Relaxed structures from a DFT study of K on Ga's site in Ga2O3 (C2/m)

They can include metastable forms and reference structures, such as a clean host or a free molecule. Learned potentials proposed many of the starting structures, and made any amorphous part.

A periodic cell (Ga31KO48, charge -2), relaxed in r2SCAN:
80
Lattice="7.5168 1.5199 -5.6385 -6.1282 7.5993 -0.0024 4.7396 7.5993 5.6432" pbc="T T T"
O 3.418 6.095 -5.284
O 7.062 3.414 -4.692
Ga 5.27 3.085 -4.614
Ga 5.304 6.083 -4.621
Ga 2.086 6.058 -3.973
K 1.877 9.142 -3.779
O 5.043 1.52 -3.466
O 4.939 7.595 -3.451
O 4.874 4.59 -3.423
O 2.536 12.108 -2.252
O 2.633 3.021 -2.192
O 2.591 6.098 -2.192
O 8.661 7.612 -2.221
O 3.01 9.114 -1.812
Ga 5.445 4.538 -1.678
Ga -0.646 6.068 -1.682
Ga 5.34 7.605 -1.662
Ga -0.686 9.109 -1.678
Ga 5.345 10.619 -1.64
Ga 5.422 13.704 -1.598
O 0.377 7.61 -1.467
O 0.367 10.613 -1.473
O 6.405 6.087 -1.403
O 6.377 9.108 -1.377
O 0.34 4.543 -1.35
O 6.375 12.147 -1.346
Ga 2.255 1.482 -1.056
Ga 8.305 6.045 -1.112
Ga 2.252 4.554 -1.049
Ga 2.291 7.611 -0.966
Ga 8.301 9.113 -1.042
Ga 2.275 10.616 -0.977
O 4.126 4.55 -0.354
O -1.968 6.045 -0.383
O 10.182 9.125 -0.383
O -1.965 9.175 -0.364
O 3.982 13.597 -0.436
O 4.164 7.501 -0.218
O 4.151 10.713 -0.21
O -3.959 7.609 0.168
O 8.148 7.597 0.329
O 2.011 12.124 0.338
O 2.071 3.07 0.356
O 2.045 6.084 0.369
O 8.142 10.62 0.376
O 2.03 9.113 0.487
Ga -2.255 7.597 1.033
Ga -2.206 10.65 1.048
Ga 3.872 15.145 1.028
Ga 3.94 6.077 1.112
Ga 3.945 12.149 1.095
O 5.658 14.836 1.055
Ga 3.905 9.124 1.156
O -0.33 7.62 1.335
O -0.312 4.63 1.393
O 5.849 6.062 1.366
O 5.824 9.104 1.368
O -0.303 10.66 1.359
O 5.843 12.102 1.474
Ga 0.677 3.082 1.611
Ga 0.686 6.124 1.646
Ga 6.817 7.586 1.634
Ga 0.644 9.13 1.7
Ga 6.832 10.601 1.704
Ga 0.715 12.158 1.662
O 3.578 4.56 2.237
O -2.543 9.133 2.2
O 3.475 13.627 2.227
O 3.534 7.588 2.266
O 3.546 10.646 2.294
O 1.289 15.21 3.34
O 1.122 12.176 3.431
O 1.091 9.126 3.466
Ga 4.05 7.608 4.035
O 5.107 9.107 4.115
Ga 4.052 10.616 4.081
O -1.055 13.697 4.158
Ga 0.757 10.677 4.593
Ga 0.852 13.726 4.576
O 2.59 10.727 5.208

A periodic cell (Ga31KO48), relaxed in r2SCAN:
80
Lattice="7.5168 1.5199 -5.6385 -6.1282 7.5993 -0.0024 4.7396 7.5993 5.6432" pbc="T T T"
O 3.425 6.101 -5.283
Ga 5.367 3.066 -4.604
Ga 5.309 6.101 -4.598
O 7.167 3.09 -4.308
O 1.17 7.7 -4.261
Ga 8.147 4.539 -4.016
Ga 2.144 6.097 -3.957
O 4.839 1.543 -3.472
O 4.886 4.597 -3.445
O 4.92 7.65 -3.442
K 2.828 9.388 -3.216
O 0.958 7.932 -2.757
O 2.592 3.011 -2.219
O 2.584 6.015 -2.169
O 8.753 7.616 -2.205
O 2.543 12.158 -2.19
Ga -0.583 9.047 -1.767
Ga 5.421 4.547 -1.702
Ga 5.446 7.595 -1.688
Ga 5.497 10.653 -1.682
Ga -0.672 6.072 -1.638
O 0.326 4.542 -1.405
O 6.431 6.074 -1.384
O 0.357 10.632 -1.443
O 6.455 12.174 -1.373
O 6.437 9.113 -1.333
Ga 2.257 1.474 -1.059
Ga 8.35 6.14 -1.066
Ga 8.364 9.162 -1.075
Ga 2.225 4.467 -1.041
Ga 2.058 7.397 -0.932
O 0.142 7.535 -0.823
Ga 2.108 10.878 -0.799
O 4.001 7.667 -0.467
O 4.045 10.621 -0.458
O 4.12 4.578 -0.36
O -1.998 6.01 -0.352
O 10.223 9.122 -0.389
O -1.927 9.201 -0.41
O 4.114 13.681 -0.344
O -3.922 7.632 0.189
O 2.013 9.152 0.229
O 8.175 7.607 0.312
O 8.192 10.665 0.321
O 2.056 3.047 0.369
O 2.051 6.017 0.418
O 2.046 12.278 0.449
Ga -2.128 7.621 0.911
Ga 3.948 9.138 0.986
Ga -2.17 10.64 1.004
Ga 3.916 15.265 1.015
Ga 3.929 6.074 1.063
Ga 3.983 12.232 1.089
O 5.817 6.141 1.331
O 5.839 9.164 1.321
O -0.237 10.684 1.321
O -0.309 4.593 1.395
O 5.876 12.178 1.363
O -0.313 7.623 1.607
Ga 6.845 7.651 1.615
Ga 0.709 9.145 1.644
Ga 0.682 6.088 1.694
Ga 6.887 10.651 1.652
Ga 0.653 12.234 1.726
O 3.57 10.668 2.145
O 3.633 4.552 2.206
O 3.576 7.632 2.165
O -2.492 9.135 2.182
O 3.653 13.748 2.223
O 1.227 15.187 3.342
O 1.216 9.166 3.408
O 1.168 12.212 3.459
Ga 4.041 10.634 3.947
Ga 4.072 7.626 3.977
Ga -2.069 12.168 3.983
O 5.074 9.139 4.173
O -1.1 13.691 4.307
Ga 0.846 10.673 4.602
Ga 0.833 13.75 4.621
O 2.707 10.683 5.246

A periodic cell (Ga31KO48, atomic moments summing to 1.7 μB), relaxed in r2SCAN:
80
Lattice="7.5168 1.5199 -5.6385 -6.1282 7.5993 -0.0024 4.7396 7.5993 5.6432" pbc="T T T"
O 3.428 6.087 -5.289
Ga 5.248 3.07 -4.636
O 7.087 3.317 -4.596
Ga 5.309 6.083 -4.614
Ga 2.103 6.04 -3.989
K 2.029 9.115 -3.662
O 5.027 1.519 -3.475
O 4.893 4.57 -3.434
O 4.933 7.599 -3.449
O 2.608 3.009 -2.206
O 2.574 6.113 -2.2
O 8.669 7.612 -2.22
O 2.542 12.106 -2.236
O 3.085 9.117 -1.752
Ga 5.44 4.532 -1.683
Ga -0.641 6.085 -1.68
Ga 5.379 7.584 -1.669
Ga -0.694 9.118 -1.692
Ga 5.382 10.626 -1.658
Ga 5.401 13.677 -1.632
O 0.4 7.631 -1.503
O 0.385 10.609 -1.498
O 0.339 4.557 -1.37
O 6.409 6.068 -1.388
O 6.383 9.104 -1.382
O 6.386 12.151 -1.362
Ga 2.249 1.475 -1.055
Ga 2.246 4.527 -1.065
Ga 8.305 6.076 -1.101
Ga 8.292 9.125 -1.059
Ga 2.228 7.527 -0.891
Ga 2.215 10.707 -0.902
O 4.115 4.559 -0.367
O -1.958 6.049 -0.384
O 10.162 9.121 -0.377
O -1.962 9.172 -0.376
O 4.002 13.608 -0.413
O 4.129 7.545 -0.258
O 4.118 10.68 -0.262
O -3.956 7.604 0.172
O 2.066 3.051 0.344
O 8.132 7.594 0.317
O 2.04 6.055 0.383
O 2.025 9.116 0.427
O 8.127 10.634 0.352
O 2.014 12.17 0.373
Ga -2.235 7.595 1.004
Ga -2.204 10.639 1.035
Ga 3.849 15.176 1.003
Ga 3.932 6.064 1.107
Ga 3.914 9.121 1.146
Ga 3.941 12.172 1.084
O 5.688 14.907 1.073
O -0.307 7.612 1.302
O -0.294 10.661 1.326
O -0.311 4.6 1.392
O 5.821 6.072 1.384
O 5.811 9.111 1.384
O 5.834 12.116 1.434
Ga 0.702 3.08 1.614
Ga 6.809 7.593 1.627
Ga 0.67 6.104 1.66
Ga 0.643 9.13 1.688
Ga 6.824 10.607 1.683
Ga 0.688 12.17 1.684
O 3.565 4.547 2.221
O -2.554 9.12 2.191
O 3.529 13.673 2.214
O 3.548 7.589 2.261
O 3.537 10.657 2.254
O 1.245 15.203 3.343
O 1.111 9.133 3.444
O 1.131 12.183 3.443
Ga 4.031 7.605 4.041
Ga 4.029 10.656 4.029
O 5.053 9.129 4.23
O -1.094 13.676 4.258
Ga 0.769 10.67 4.593
Ga 0.859 13.727 4.589
O 2.624 10.695 5.233

A periodic cell (Ga31KO48, charge +2), relaxed in r2SCAN:
80
Lattice="7.5168 1.5199 -5.6385 -6.1282 7.5993 -0.0024 4.7396 7.5993 5.6432" pbc="T T T"
O 3.544 6.006 -5.308
Ga 5.467 6.118 -4.73
Ga 5.265 3.006 -4.645
K 1.733 7.628 -4.419
O 7.274 2.952 -4.137
Ga 8.375 4.49 -3.904
Ga 2.97 5.26 -3.712
O 4.965 7.546 -3.487
O 4.92 1.54 -3.44
O 4.773 4.582 -3.407
O 1.23 9.484 -3.076
O 2.448 9.409 -2.365
O 2.545 3.026 -2.246
O 2.54 6.064 -2.161
O 8.693 7.626 -2.201
O 2.598 12.196 -2.136
Ga -0.591 6.119 -1.677
Ga 5.416 7.641 -1.71
Ga -0.659 9.206 -1.662
Ga 5.405 10.68 -1.697
Ga 5.381 4.633 -1.603
O 0.382 7.674 -1.478
O 0.295 4.551 -1.353
O 6.404 6.123 -1.389
O 6.406 9.16 -1.423
O 6.427 12.178 -1.388
O 0.257 10.765 -1.239
Ga 2.235 1.447 -1.057
Ga 8.317 6.113 -1.063
Ga 8.296 9.154 -1.104
Ga 2.156 4.504 -0.982
Ga 2.191 7.563 -0.961
Ga 2.173 10.771 -0.909
O -1.929 6.045 -0.417
O 4.033 7.668 -0.436
O -1.99 9.165 -0.385
O 4.091 10.674 -0.357
O 4.032 4.573 -0.336
O 10.228 9.062 -0.311
O 4.12 13.76 -0.32
O -3.991 7.547 0.164
O 2.037 2.996 0.331
O 8.012 7.607 0.297
O 1.999 9.15 0.332
O 1.99 6.083 0.371
O 8.139 10.612 0.355
O 2.082 12.247 0.413
Ga -2.291 7.6 1.025
Ga 3.852 9.138 1.036
Ga -2.185 10.62 1.022
Ga 4.076 12.211 1.037
Ga 3.579 15.235 1.042
Ga 3.849 6.041 1.075
O -0.332 7.571 1.337
O 5.729 9.026 1.295
O -0.237 4.454 1.43
O 5.746 5.986 1.352
O -0.303 10.631 1.431
O 6.027 12.15 1.399
Ga 6.678 7.513 1.613
Ga 6.735 10.464 1.633
Ga 0.655 6.055 1.683
Ga 0.649 9.085 1.661
Ga 0.711 12.133 1.672
O 3.479 4.523 2.207
O 3.535 7.593 2.19
O -2.597 9.126 2.179
O 3.632 10.694 2.182
O 3.768 13.763 2.171
O 1.25 15.2 3.278
O 1.216 9.138 3.421
O 1.235 12.169 3.428
Ga 4.039 7.585 3.967
Ga 4.07 10.621 3.962
Ga -2.095 12.167 3.952
O 5.042 9.093 4.263
O -1.071 13.671 4.277
Ga 0.922 13.741 4.499
Ga 0.817 10.657 4.562
O 2.78 10.553 5.331

A periodic cell (Ga31KO48, charge +4), relaxed in r2SCAN:
80
Lattice="7.5168 1.5199 -5.6385 -6.1282 7.5993 -0.0024 4.7396 7.5993 5.6432" pbc="T T T"
O 3.475 5.965 -5.266
O 1 7.552 -4.343
Ga 2.047 6.161 -4
O 6.511 3.805 -3.852
O 3.57 7.963 -3.712
O 4.932 1.541 -3.47
O 4.949 7.57 -3.456
O 5.296 4.575 -3.417
K 1.842 9.575 -3.42
O 2.604 3.103 -2.268
O 2.566 6.096 -2.184
O 8.71 7.591 -2.172
O 2.517 12.131 -2.159
Ga -0.643 6.07 -1.71
Ga -0.754 9.116 -1.708
Ga 5.393 10.633 -1.698
Ga 5.384 13.661 -1.605
Ga 5.478 4.528 -1.479
Ga 5.443 7.583 -1.523
O 0.296 4.526 -1.368
O 6.432 6.077 -1.361
O 0.334 7.64 -1.436
O 6.401 9.109 -1.424
O 0.336 10.579 -1.354
O 6.38 12.138 -1.395
Ga 2.178 1.652 -1.172
Ga 2.198 4.561 -1.08
Ga 8.298 9.102 -1.081
Ga 8.339 6.124 -0.981
Ga 2.123 7.425 -0.844
Ga 2.142 10.822 -0.753
O -1.966 6.11 -0.385
O 4.012 7.645 -0.394
O -2.109 9.141 -0.412
O 10.21 9.091 -0.417
O 4.031 10.574 -0.421
O 4.057 4.535 -0.321
O 4.037 13.616 -0.334
O 2.007 9.121 0.252
O 8.094 10.634 0.319
O 1.958 2.999 0.389
O 2.039 6.027 0.421
O 8.147 7.62 0.376
O 1.985 12.223 0.461
O -3.933 7.167 0.699
Ga -2.118 4.532 0.771
Ga 9.903 10.473 0.815
Ga -2.011 7.721 0.877
Ga 3.943 9.113 1.029
Ga -2.264 10.649 1.103
Ga 3.926 12.207 1.122
Ga 3.935 15.147 1.061
Ga 3.909 6.056 1.155
O -0.222 7.683 1.329
O -0.332 10.678 1.347
O -0.329 4.757 1.383
O 5.801 6.125 1.379
O 5.826 9.106 1.414
O 5.806 12.189 1.383
Ga 6.761 10.668 1.618
Ga 0.714 3.31 1.73
Ga 0.735 6.19 1.727
Ga 6.857 7.607 1.726
Ga 0.731 9.216 1.666
Ga 0.622 12.204 1.742
O 3.539 7.621 2.207
O -2.589 9.057 2.157
O 3.56 10.615 2.173
O 3.444 13.68 2.245
O 3.489 4.542 2.253
O 1.163 9.118 3.426
O 1.188 12.144 3.462
O 1.089 15.213 3.558
Ga 4.031 10.604 3.942
Ga 4.078 7.569 3.974
O -1.084 13.638 4.233
O 5.013 9.102 4.464
Ga 0.745 10.623 4.568
Ga 0.793 13.605 4.604
O 2.675 10.594 5.222

A periodic cell (Ga31KO48, charge -1, atomic moments summing to 0.9 μB), relaxed in r2SCAN:
80
Lattice="7.5168 1.5199 -5.6385 -6.1282 7.5993 -0.0024 4.7396 7.5993 5.6432" pbc="T T T"
O 3.438 6.102 -5.282
Ga 5.298 3.087 -4.612
Ga 5.317 6.095 -4.606
O 7.101 3.273 -4.541
Ga 8.192 4.555 -4.011
Ga 2.103 6.027 -3.985
K 1.957 8.983 -3.686
O 5.026 1.517 -3.468
O 4.874 4.597 -3.423
O 4.943 7.619 -3.442
O 2.631 3.031 -2.191
O 2.574 6.129 -2.196
O 8.666 7.623 -2.22
O 2.542 12.124 -2.225
O 3.02 9.162 -1.776
Ga 5.437 4.551 -1.681
Ga -0.645 6.095 -1.681
Ga 5.389 7.611 -1.661
Ga -0.705 9.13 -1.685
Ga 5.391 10.657 -1.64
Ga 5.435 13.729 -1.597
O 0.39 7.643 -1.486
O 0.358 10.625 -1.454
O 0.345 4.572 -1.366
O 6.413 6.087 -1.397
O 6.397 9.13 -1.381
O 6.402 12.179 -1.338
Ga 8.31 6.077 -1.104
Ga 8.316 9.132 -1.05
Ga 2.239 1.497 -1.041
Ga 2.25 4.554 -1.048
Ga 2.243 7.57 -0.907
Ga 2.217 10.709 -0.923
O 4.12 4.576 -0.352
O -1.956 6.061 -0.376
O 10.188 9.12 -0.384
O -1.964 9.189 -0.358
O 3.996 13.601 -0.425
O 4.136 7.561 -0.261
O 4.129 10.695 -0.249
O -3.958 7.622 0.18
O 8.147 7.604 0.322
O 2.066 3.071 0.358
O 2.046 6.08 0.382
O 2.028 9.126 0.444
O 8.159 10.637 0.365
O 2.014 12.169 0.372
Ga -2.241 7.615 1.013
O 5.668 14.821 0.999
Ga 3.861 15.175 1.017
Ga 3.94 6.082 1.117
Ga 3.921 9.137 1.148
Ga -2.207 10.661 1.055
Ga 3.945 12.178 1.084
O 5.841 6.084 1.348
O -0.308 7.617 1.315
O -0.303 4.595 1.391
O 5.831 9.116 1.361
O -0.295 10.671 1.356
O 5.843 12.095 1.454
Ga 6.822 7.599 1.639
Ga 0.674 6.102 1.656
Ga 0.646 9.136 1.693
Ga 6.855 10.6 1.697
Ga 0.698 12.179 1.687
O 3.581 4.568 2.241
O -2.536 9.139 2.208
O 3.508 13.663 2.221
O 3.544 7.607 2.252
O 3.541 10.668 2.261
O 1.283 15.228 3.345
O 1.153 12.19 3.444
O 1.118 9.143 3.451
Ga 4.062 7.629 4.032
Ga 4.05 10.657 4.038
O 5.089 9.145 4.143
O -1.038 13.719 4.135
Ga 0.791 10.682 4.6
Ga 0.862 13.747 4.582
O 2.641 10.708 5.238

A periodic cell (Ga31KO48, charge +1, atomic moments summing to 0.9 μB), relaxed in r2SCAN:
80
Lattice="7.5168 1.5199 -5.6385 -6.1282 7.5993 -0.0024 4.7396 7.5993 5.6432" pbc="T T T"
O 3.472 6.105 -5.334
Ga 5.444 6.109 -4.758
Ga 5.297 3.028 -4.639
O 7.103 3.054 -4.341
K 1.605 8.119 -4.277
Ga 8.222 4.393 -3.956
Ga 2.866 5.406 -3.764
O 4.997 1.483 -3.457
O 4.679 4.631 -3.453
O 5.04 7.539 -3.507
O 2.173 9.631 -2.439
O 3.143 8.698 -2.251
O 2.556 2.988 -2.227
O 8.642 7.639 -2.211
O 2.577 12.251 -2.189
O 2.553 5.984 -2.108
Ga 5.315 4.611 -1.666
Ga -0.59 6.106 -1.695
Ga 5.378 7.627 -1.696
Ga -0.64 9.164 -1.677
Ga 5.376 10.669 -1.697
O 0.424 7.646 -1.531
O 0.289 4.531 -1.377
O 6.355 6.091 -1.396
O 6.371 9.148 -1.414
O 0.249 10.752 -1.383
O 6.402 12.171 -1.376
Ga 8.266 6.128 -1.101
Ga 8.267 9.168 -1.106
Ga 2.224 1.449 -1.045
Ga 2.148 4.446 -0.962
Ga 2.22 7.478 -0.929
Ga 2.143 10.853 -0.93
O -1.938 6.055 -0.443
O 10.16 9.05 -0.357
O -1.968 9.15 -0.396
O 4.061 10.702 -0.365
O 4.037 4.539 -0.324
O 4.091 7.544 -0.306
O 4.085 13.757 -0.323
O -3.976 7.574 0.183
O 7.974 7.602 0.294
O 2.005 9.148 0.276
O 2.032 2.976 0.356
O 1.984 6.039 0.393
O 8.14 10.611 0.355
O 2.041 12.265 0.398
Ga -2.257 7.603 1.002
Ga 3.843 9.135 1.038
Ga -2.201 10.622 1.028
Ga 4.047 12.21 1.029
Ga 3.557 15.209 1.009
Ga 3.856 6.04 1.094
O -0.307 7.576 1.287
O 5.725 9.072 1.298
O -0.266 4.463 1.387
O 5.74 6.008 1.394
O -0.288 10.632 1.357
O 5.994 12.154 1.403
Ga 6.654 7.546 1.627
Ga 0.661 9.091 1.623
Ga 0.622 6.034 1.674
Ga 6.764 10.495 1.655
Ga 0.682 12.147 1.668
O 3.529 4.529 2.23
O 3.493 7.604 2.206
O -2.561 9.121 2.17
O 3.582 10.696 2.168
O 3.721 13.742 2.165
O 1.221 15.198 3.294
O 1.162 9.144 3.396
O 1.172 12.189 3.422
Ga 3.999 7.603 3.975
Ga 4.033 10.617 3.953
Ga -2.097 12.182 3.988
O 5.034 9.1 4.185
O -1.114 13.701 4.35
Ga 0.792 10.669 4.545
Ga 0.876 13.747 4.531
O 2.676 10.625 5.245

A periodic cell (Ga31KO48, charge +3, atomic moments summing to 0.9 μB), relaxed in r2SCAN:
80
Lattice="7.5168 1.5199 -5.6385 -6.1282 7.5993 -0.0024 4.7396 7.5993 5.6432" pbc="T T T"
O 3.54 6.009 -5.306
Ga 5.205 3.003 -4.679
Ga 5.467 6.125 -4.748
K 1.685 7.603 -4.397
O 7.373 2.98 -4.181
Ga 2.979 5.264 -3.707
O 5.005 1.541 -3.453
O 4.964 7.545 -3.49
O 4.774 4.56 -3.411
O 1.346 9.624 -3.13
O 2.533 9.513 -2.524
O 2.556 3.002 -2.244
O 8.676 7.623 -2.19
O 2.56 6.049 -2.141
O 2.578 12.195 -2.109
Ga -0.582 6.112 -1.68
Ga 5.392 7.622 -1.705
Ga 5.402 10.677 -1.692
Ga 5.378 4.61 -1.606
Ga -0.698 9.165 -1.647
O 0.415 7.678 -1.532
O 0.3 4.541 -1.358
O 6.385 6.106 -1.382
O 6.38 9.145 -1.421
O 6.416 12.179 -1.395
O 0.288 10.717 -1.35
Ga 2.217 1.437 -1.051
Ga 8.263 9.156 -1.111
Ga 2.166 4.474 -0.993
Ga 8.288 6.129 -1.038
Ga 2.169 7.486 -0.89
Ga 2.168 10.815 -0.826
O -1.923 6.056 -0.419
O 4.012 7.667 -0.429
O -2 9.15 -0.374
O 4.079 10.679 -0.356
O 4.047 4.56 -0.326
O 10.207 9.067 -0.312
O 4.103 13.752 -0.31
O -4.009 7.545 0.188
O 2.054 2.997 0.324
O 7.992 7.609 0.31
O 1.992 9.155 0.289
O 8.108 10.601 0.346
O 1.98 6.052 0.396
O 2.057 12.261 0.439
Ga -2.292 7.601 1.035
Ga 3.849 9.13 1.038
Ga -2.171 10.616 1.022
Ga 3.566 15.227 1.036
Ga 3.846 6.022 1.104
Ga 4.083 12.219 1.056
O -0.324 7.589 1.313
O 5.713 9.027 1.31
O -0.241 4.463 1.437
O 5.731 5.996 1.377
O -0.28 10.641 1.364
O 6.027 12.159 1.408
Ga 6.668 7.522 1.635
Ga 6.715 10.467 1.647
Ga 0.933 3.065 1.75
Ga 0.631 6.073 1.699
Ga 0.657 9.099 1.66
Ga 0.691 12.15 1.704
O 3.464 4.501 2.221
O 3.503 7.591 2.191
O -2.581 9.131 2.18
O 3.621 10.69 2.18
O 3.762 13.765 2.179
O 1.255 15.202 3.294
O 1.2 9.143 3.421
O 1.234 12.177 3.444
Ga 4.017 7.582 3.965
Ga 4.061 10.617 3.963
Ga -2.112 12.168 3.97
O 5.023 9.086 4.289
O -1.089 13.674 4.293
Ga 0.91 13.744 4.513
Ga 0.798 10.668 4.556
O 2.77 10.549 5.338

A periodic cell (Ga31KO48, charge +3, atomic moments summing to 2.6 μB), relaxed in r2SCAN:
80
Lattice="7.5168 1.5199 -5.6385 -6.1282 7.5993 -0.0024 4.7396 7.5993 5.6432" pbc="T T T"
O 3.464 6.111 -5.324
Ga 5.167 3.015 -4.684
Ga 5.406 6.131 -4.743
O 7.065 3.066 -4.395
K 1.559 7.975 -4.227
Ga 8.243 4.466 -3.946
Ga 2.881 5.396 -3.739
O 5.005 1.481 -3.486
O 4.963 7.57 -3.485
O 4.653 4.598 -3.447
O 2.982 9.844 -3.351
O 2.516 2.982 -2.203
O 8.641 7.588 -2.183
O 2.774 9.286 -2.216
O 2.565 12.162 -2.174
O 2.555 6.059 -2.106
Ga 5.341 4.555 -1.672
Ga -0.602 6.105 -1.693
Ga 5.37 7.583 -1.691
Ga -0.689 9.136 -1.697
O 0.335 10.676 -1.597
Ga 5.432 10.67 -1.64
O 0.425 7.656 -1.544
O 6.35 6.048 -1.409
O 6.353 9.107 -1.38
O 6.41 12.192 -1.366
O 0.289 4.543 -1.347
Ga 8.252 6.078 -1.071
Ga 8.239 9.133 -1.115
Ga 2.217 1.472 -1.017
Ga 2.157 4.467 -0.964
Ga 2.147 10.796 -0.878
Ga 2.164 7.454 -0.839
O -1.952 6.073 -0.43
O 4.028 7.606 -0.362
O 10.125 9.05 -0.352
O -1.975 9.139 -0.393
O 4.051 4.517 -0.342
O 4.089 10.699 -0.329
O 4.072 13.736 -0.314
O -3.965 7.574 0.235
O 7.939 7.572 0.313
O 1.996 9.142 0.276
O 8.077 10.593 0.345
O 2.037 2.97 0.384
O 1.993 6.006 0.421
O 2.037 12.232 0.394
Ga -2.177 7.583 0.994
Ga 3.848 9.135 1.049
Ga -2.179 10.638 1.033
Ga 3.525 15.185 0.988
Ga 3.867 6.037 1.107
Ga 4.059 12.208 1.053
O -0.263 7.554 1.278
O -0.259 10.64 1.269
O -0.301 4.465 1.411
O 5.736 6.013 1.388
O 5.703 9.053 1.389
O 5.995 12.171 1.436
Ga 0.654 9.099 1.637
Ga 0.64 6.014 1.707
Ga 6.66 7.539 1.67
Ga 6.726 10.499 1.67
Ga 0.683 12.154 1.669
O 3.529 4.523 2.235
O 3.497 7.603 2.216
O -2.4 9.114 2.187
O 3.586 10.685 2.196
O 3.698 13.742 2.177
O 1.136 9.127 3.406
O 1.173 12.186 3.42
O 1.163 15.2 3.374
Ga 3.97 7.596 3.992
Ga 4.009 10.644 3.981
Ga -2.111 12.188 4
O 4.952 9.11 4.442
O -1.131 13.707 4.386
Ga 0.783 10.668 4.533
Ga 0.846 13.702 4.554
O 2.647 10.622 5.271

A periodic cell (Ga31KO48, charge -2), relaxed in r2SCAN:
80
Lattice="7.5168 1.5199 -5.6385 -6.1282 7.5993 -0.0024 4.7396 7.5993 5.6432" pbc="T T T"
O 3.401 6.02 -5.311
Ga 5.338 3.002 -4.609
Ga 5.334 6.041 -4.592
O 7.241 3.053 -4.251
O 1.099 7.579 -4.264
Ga 8.275 4.553 -3.951
Ga 2.139 6.085 -3.967
Ga 2.091 9.112 -4.008
O 4.978 1.502 -3.449
O 4.962 4.46 -3.447
O 4.663 7.124 -3.227
O 2.519 3.044 -2.242
O 2.432 6.069 -2.175
O 2.583 9.112 -2.227
O 2.462 12.193 -2.156
O 8.744 7.579 -2.148
Ga 5.463 4.565 -1.692
Ga 5.395 7.543 -1.655
Ga -0.728 9.152 -1.656
Ga 5.396 10.697 -1.673
Ga -0.709 6.077 -1.645
O 6.386 9.122 -1.542
O 0.287 4.552 -1.375
O 0.267 7.624 -1.394
O 0.325 10.64 -1.365
O 6.441 6.075 -1.278
O 6.448 12.168 -1.344
Ga 2.198 4.546 -1.059
Ga 8.325 9.127 -1.074
Ga 2.23 10.642 -1.061
Ga 2.211 1.511 -1.037
Ga 8.332 6.085 -0.997
Ga 2.174 7.604 -1.035
O -2.079 9.354 -0.455
O 4.122 4.598 -0.386
O -2.064 5.84 -0.445
O 10.249 9.106 -0.354
O 4.107 13.666 -0.354
O 4.086 7.628 -0.332
O 4.109 10.665 -0.325
O -4.342 7.594 0.163
O 1.993 3.092 0.308
O 2.094 6.051 0.327
O 2.093 9.182 0.318
O 8.156 10.597 0.334
O 8.176 7.618 0.352
O 2.048 12.168 0.39
Ga 3.95 6.114 1.013
Ga 3.943 9.136 1.044
Ga -2.217 10.673 1.016
Ga 3.949 15.189 1.043
Ga 3.935 12.171 1.063
K -2.208 7.598 1.295
O 0.082 7.595 1.348
O 5.857 9.114 1.299
O -0.262 4.565 1.432
O 5.847 6.1 1.384
O -0.294 10.621 1.402
O 5.84 12.171 1.37
Ga 6.824 10.648 1.64
Ga 0.832 6.038 1.697
Ga 6.857 7.608 1.67
Ga 0.817 9.157 1.68
Ga 0.684 12.157 1.659
O 3.562 4.644 2.169
O 3.571 7.624 2.202
O 3.571 10.647 2.209
O 3.576 13.687 2.205
O -2.888 9.59 2.399
O 1.154 12.14 3.416
O 1.232 15.197 3.412
O 1.234 9.15 3.469
Ga -2.1 12.133 3.936
Ga 4.073 7.585 3.979
Ga 4.03 10.646 3.989
O 5.039 9.132 4.177
O -1.093 13.642 4.203
Ga 0.825 10.652 4.608
Ga 0.832 13.675 4.61
O 2.717 10.589 5.305

A periodic cell (Ga31KO48), relaxed in r2SCAN:
80
Lattice="7.5168 1.5199 -5.6385 -6.1282 7.5993 -0.0024 4.7396 7.5993 5.6432" pbc="T T T"
Ga 5.409 5.92 -4.754
Ga 5.383 2.977 -4.661
O 7.387 2.952 -4.303
O 1.021 7.595 -4.276
O 3.461 7.813 -4.07
Ga 2.208 6.169 -4.018
Ga 8.381 4.488 -3.942
Ga 1.946 9.019 -3.637
O 4.972 1.526 -3.474
O 5.023 4.482 -3.504
O 4.667 7.293 -3.392
O 2.547 3.236 -2.385
O 2.496 6.18 -2.181
O 8.702 7.588 -2.159
O 2.438 12.214 -2.135
O 2.582 9.165 -1.978
Ga 5.273 10.734 -1.764
Ga 5.435 4.595 -1.717
Ga -0.687 6.104 -1.713
Ga -0.707 9.202 -1.698
Ga 5.323 7.66 -1.606
O 6.31 9.189 -1.59
O 0.321 4.613 -1.394
O 6.357 6.17 -1.428
O 0.245 7.66 -1.381
O 0.32 10.689 -1.389
O 6.409 12.143 -1.438
Ga 2.282 1.766 -1.295
Ga 2.222 4.669 -1.083
Ga 8.293 9.114 -1.094
Ga 8.282 6.116 -1.024
Ga 2.136 7.628 -0.89
Ga 2.198 10.714 -0.932
O -2.112 9.487 -0.585
O -2.066 5.777 -0.517
O 4.13 4.669 -0.378
O 10.263 9.098 -0.375
O 4.079 13.701 -0.372
O 4.076 7.66 -0.268
O 4.11 10.703 -0.299
O 2.001 3.16 0.226
O 8.198 13.438 0.227
O 8.126 7.633 0.349
O 8.166 10.563 0.281
O 2.082 6.093 0.371
O 2.074 9.203 0.443
O 2.015 12.202 0.373
K -2.263 7.719 0.948
Ga -2.255 10.749 0.99
Ga 3.901 15.198 0.997
Ga 3.959 6.153 1.064
Ga 3.949 9.173 1.101
Ga 3.947 12.212 1.05
O -0.363 10.575 1.343
O 5.848 12.284 1.311
O -0.252 4.489 1.398
O 5.87 6.112 1.41
O -0.044 7.54 1.355
O 5.88 9.139 1.371
Ga 6.793 10.737 1.503
Ga 0.62 12.108 1.578
Ga 0.763 6.003 1.696
Ga 6.866 7.62 1.73
Ga 0.717 9.101 1.688
O 3.592 4.68 2.208
O 3.647 10.692 2.228
O 3.495 13.716 2.183
O 3.64 7.645 2.266
O -3.021 9.56 2.272
O 1.176 11.993 3.301
O 1.226 9.082 3.432
O 1.18 15.195 3.558
Ga 4.133 7.596 4.026
Ga 4.132 10.661 3.982
Ga -2.076 12.167 3.983
O 5.145 9.126 4.269
O -0.992 13.66 4.339
Ga 0.904 13.436 4.44
Ga 0.797 10.532 4.547
O 2.795 10.497 5.247
